Relaxed structures: In6NSb2PAs2

Biaxial strain was applied to In6NSb2PAs2 in the (001) plane. Positive strain is tensile. Indices refer to the conventional cell of the ordered crystal (Cm). The atoms and the rest of the lattice relaxed, so that the only stress is the imposed one.

In6NSb2PAs2 (Cm), relaxed in HSE06:
{"group": "Cm", "cell": {"a": 15.908, "b": 4.251, "c": 10.082, "beta": 105.81}, "sites": [["As", "2a", 0.1609, 0.5, 0.6674], ["As", "2a", 0.3153, 0, 0.0257], ["In", "2a", 0.0635, 0, 0.6149], ["In", "2a", 0.1324, 0, 0.2309], ["In", "2a", 0.2222, 0.5, 0.937], ["In", "2a", 0.2707, 0.5, 0.5104], ["In", "2a", 0.3634, 0, 0.2972], ["In", "2a", 0.4494, 0, 0.9204], ["N", "2a", 0.2564, 0, 0.3956], ["P", "2a", 0.1077, 0.5, 0.0778], ["Sb", "2a", 0.4272, 0.5, 0.7349], ["Sb", "2a", 0.4809, 0.5, 0.3379]]}

In6NSb2PAs2 (Cm), -1.2% biaxial strain in the (001) plane, relaxed in r2SCAN:
{"group": "Cm", "cell": {"a": 15.755, "b": 4.192, "c": 10.229, "beta": 105.62}, "sites": [["As", "2a", 0.1639, 0.5, 0.671], ["As", "2a", 0.3174, 0, 0.0288], ["In", "2a", 0.064, 0, 0.6194], ["In", "2a", 0.1309, 0, 0.2289], ["In", "2a", 0.2223, 0.5, 0.9365], ["In", "2a", 0.2687, 0.5, 0.505], ["In", "2a", 0.3629, 0, 0.2958], ["In", "2a", 0.4495, 0, 0.9191], ["N", "2a", 0.255, 0, 0.3934], ["P", "2a", 0.1074, 0.5, 0.0756], ["Sb", "2a", 0.4241, 0.5, 0.7323], ["Sb", "2a", 0.4839, 0.5, 0.3444]]}

In6NSb2PAs2 (Cm), -1.2% biaxial strain in the (001) plane, relaxed in PBEsol:
{"group": "Cm", "cell": {"a": 15.698, "b": 4.147, "c": 10.211, "beta": 105.42}, "sites": [["As", "2a", 0.1645, 0.5, 0.6716], ["As", "2a", 0.3192, 0, 0.0312], ["In", "2a", 0.0632, 0, 0.6222], ["In", "2a", 0.1309, 0, 0.2276], ["In", "2a", 0.2233, 0.5, 0.9358], ["In", "2a", 0.2669, 0.5, 0.5009], ["In", "2a", 0.3628, 0, 0.2969], ["In", "2a", 0.4505, 0, 0.9199], ["N", "2a", 0.2541, 0, 0.3928], ["P", "2a", 0.1078, 0.5, 0.0739], ["Sb", "2a", 0.4211, 0.5, 0.7306], ["Sb", "2a", 0.4855, 0.5, 0.3465]]}

In6NSb2PAs2 (Cm), -1.2% biaxial strain in the (001) plane, relaxed in HSE06:
{"group": "Cm", "cell": {"a": 15.719, "b": 4.2, "c": 10.191, "beta": 105.63}, "sites": [["As", "2a", 0.163, 0.5, 0.67], ["As", "2a", 0.3167, 0, 0.0281], ["In", "2a", 0.0636, 0, 0.6173], ["In", "2a", 0.1311, 0, 0.2293], ["In", "2a", 0.2224, 0.5, 0.9365], ["In", "2a", 0.2697, 0.5, 0.5076], ["In", "2a", 0.3633, 0, 0.2961], ["In", "2a", 0.4493, 0, 0.9188], ["N", "2a", 0.2554, 0, 0.3939], ["P", "2a", 0.1075, 0.5, 0.0763], ["Sb", "2a", 0.4252, 0.5, 0.7333], ["Sb", "2a", 0.4828, 0.5, 0.3428]]}

In6NSb2PAs2 (Cm), +1.2% biaxial strain in the (001) plane, relaxed in r2SCAN:
{"group": "Cm", "cell": {"a": 16.138, "b": 4.293, "c": 9.999, "beta": 106.0}, "sites": [["As", "2a", 0.1595, 0.5, 0.6652], ["As", "2a", 0.3146, 0, 0.0237], ["In", "2a", 0.0633, 0, 0.614], ["In", "2a", 0.1336, 0, 0.2324], ["In", "2a", 0.2219, 0.5, 0.9372], ["In", "2a", 0.2708, 0.5, 0.5111], ["In", "2a", 0.3631, 0, 0.2981], ["In", "2a", 0.4498, 0, 0.9223], ["N", "2a", 0.2572, 0, 0.3973], ["P", "2a", 0.1081, 0.5, 0.0789], ["Sb", "2a", 0.4281, 0.5, 0.7359], ["Sb", "2a", 0.4799, 0.5, 0.3337]]}

In6NSb2PAs2 (Cm), +1.2% biaxial strain in the (001) plane, relaxed in PBEsol:
{"group": "Cm", "cell": {"a": 16.079, "b": 4.247, "c": 9.966, "beta": 105.86}, "sites": [["As", "2a", 0.1597, 0.5, 0.6653], ["As", "2a", 0.3159, 0, 0.0257], ["In", "2a", 0.0625, 0, 0.6152], ["In", "2a", 0.1341, 0, 0.2319], ["In", "2a", 0.2222, 0.5, 0.9363], ["In", "2a", 0.2699, 0.5, 0.5086], ["In", "2a", 0.3626, 0, 0.2992], ["In", "2a", 0.4507, 0, 0.9234], ["N", "2a", 0.2567, 0, 0.398], ["P", "2a", 0.1084, 0.5, 0.0777], ["Sb", "2a", 0.4263, 0.5, 0.7349], ["Sb", "2a", 0.4809, 0.5, 0.3338]]}

In6NSb2PAs2 (Cm), +1.2% biaxial strain in the (001) plane, relaxed in HSE06:
{"group": "Cm", "cell": {"a": 16.1, "b": 4.302, "c": 9.97, "beta": 105.98}, "sites": [["As", "2a", 0.1589, 0.5, 0.6646], ["As", "2a", 0.3141, 0, 0.0232], ["In", "2a", 0.0632, 0, 0.6124], ["In", "2a", 0.1338, 0, 0.2327], ["In", "2a", 0.222, 0.5, 0.9373], ["In", "2a", 0.2715, 0.5, 0.5131], ["In", "2a", 0.3634, 0, 0.2982], ["In", "2a", 0.4498, 0, 0.9222], ["N", "2a", 0.2574, 0, 0.3975], ["P", "2a", 0.1082, 0.5, 0.0796], ["Sb", "2a", 0.4289, 0.5, 0.7365], ["Sb", "2a", 0.4789, 0.5, 0.3327]]}

In6NSb2PAs2 (Cm), +2.4% biaxial strain in the (001) plane, relaxed in r2SCAN:
{"group": "Cm", "cell": {"a": 16.329, "b": 4.344, "c": 9.879, "beta": 106.17}, "sites": [["As", "2a", 0.1576, 0.5, 0.6621], ["As", "2a", 0.3131, 0, 0.021], ["In", "2a", 0.0631, 0, 0.6113], ["In", "2a", 0.135, 0, 0.2344], ["In", "2a", 0.2216, 0.5, 0.9375], ["In", "2a", 0.2719, 0.5, 0.5141], ["In", "2a", 0.3632, 0, 0.2992], ["In", "2a", 0.4499, 0, 0.9242], ["N", "2a", 0.2583, 0, 0.3995], ["P", "2a", 0.1085, 0.5, 0.0809], ["Sb", "2a", 0.43, 0.5, 0.7377], ["Sb", "2a", 0.4778, 0.5, 0.3281]]}

In6NSb2PAs2 (Cm), +2.4% biaxial strain in the (001) plane, relaxed in PBEsol:
{"group": "Cm", "cell": {"a": 16.27, "b": 4.298, "c": 9.832, "beta": 106.06}, "sites": [["As", "2a", 0.1573, 0.5, 0.6616], ["As", "2a", 0.3141, 0, 0.0228], ["In", "2a", 0.0619, 0, 0.611], ["In", "2a", 0.136, 0, 0.2345], ["In", "2a", 0.2216, 0.5, 0.9364], ["In", "2a", 0.2713, 0.5, 0.5125], ["In", "2a", 0.3627, 0, 0.3007], ["In", "2a", 0.4508, 0, 0.9258], ["N", "2a", 0.2582, 0, 0.4012], ["P", "2a", 0.1088, 0.5, 0.0802], ["Sb", "2a", 0.4287, 0.5, 0.7372], ["Sb", "2a", 0.4784, 0.5, 0.3261]]}

In6NSb2PAs2 (Cm), +2.4% biaxial strain in the (001) plane, relaxed in HSE06:
{"group": "Cm", "cell": {"a": 16.291, "b": 4.353, "c": 9.857, "beta": 106.15}, "sites": [["As", "2a", 0.157, 0.5, 0.6617], ["As", "2a", 0.3129, 0, 0.0207], ["In", "2a", 0.0629, 0, 0.6099], ["In", "2a", 0.1353, 0, 0.2345], ["In", "2a", 0.2218, 0.5, 0.9377], ["In", "2a", 0.2723, 0.5, 0.5156], ["In", "2a", 0.3634, 0, 0.2994], ["In", "2a", 0.45, 0, 0.9241], ["N", "2a", 0.2584, 0, 0.3994], ["P", "2a", 0.1086, 0.5, 0.0815], ["Sb", "2a", 0.4305, 0.5, 0.7382], ["Sb", "2a", 0.477, 0.5, 0.3272]]}

In6NSb2PAs2 (Cm), +2.4% biaxial strain in the (001) plane, other dimensions held, relaxed in r2SCAN:
{"group": "Cm", "cell": {"a": 16.329, "b": 4.344, "c": 10.134, "beta": 106.17}, "sites": [["As", "2a", 0.1596, 0.5, 0.6664], ["As", "2a", 0.3147, 0, 0.0234], ["In", "2a", 0.0637, 0, 0.614], ["In", "2a", 0.1336, 0, 0.2322], ["In", "2a", 0.222, 0.5, 0.9384], ["In", "2a", 0.2707, 0.5, 0.5118], ["In", "2a", 0.3626, 0, 0.297], ["In", "2a", 0.4495, 0, 0.9211], ["N", "2a", 0.2571, 0, 0.3953], ["P", "2a", 0.1079, 0.5, 0.079], ["Sb", "2a", 0.4289, 0.5, 0.7361], ["Sb", "2a", 0.4796, 0.5, 0.3353]]}

In6NSb2PAs2 (Cm), +2.4% biaxial strain in the (001) plane, other dimensions held, relaxed in PBEsol:
{"group": "Cm", "cell": {"a": 16.27, "b": 4.298, "c": 10.109, "beta": 106.0}, "sites": [["As", "2a", 0.16, 0.5, 0.6668], ["As", "2a", 0.316, 0, 0.0251], ["In", "2a", 0.0631, 0, 0.6154], ["In", "2a", 0.134, 0, 0.2317], ["In", "2a", 0.2221, 0.5, 0.9378], ["In", "2a", 0.2699, 0.5, 0.5091], ["In", "2a", 0.362, 0, 0.2976], ["In", "2a", 0.4504, 0, 0.9218], ["N", "2a", 0.2567, 0, 0.3959], ["P", "2a", 0.108, 0.5, 0.078], ["Sb", "2a", 0.4272, 0.5, 0.735], ["Sb", "2a", 0.4807, 0.5, 0.3359]]}

In6NSb2PAs2 (Cm), +2.4% biaxial strain in the (001) plane, other dimensions held, relaxed in HSE06:
{"group": "Cm", "cell": {"a": 16.291, "b": 4.353, "c": 10.099, "beta": 106.17}, "sites": [["As", "2a", 0.1588, 0.5, 0.6656], ["As", "2a", 0.3143, 0, 0.0228], ["In", "2a", 0.0634, 0, 0.6122], ["In", "2a", 0.1339, 0, 0.2325], ["In", "2a", 0.2221, 0.5, 0.9385], ["In", "2a", 0.2714, 0.5, 0.5139], ["In", "2a", 0.363, 0, 0.2973], ["In", "2a", 0.4495, 0, 0.921], ["N", "2a", 0.2574, 0, 0.3956], ["P", "2a", 0.108, 0.5, 0.0797], ["Sb", "2a", 0.4296, 0.5, 0.7368], ["Sb", "2a", 0.4786, 0.5, 0.334]]}
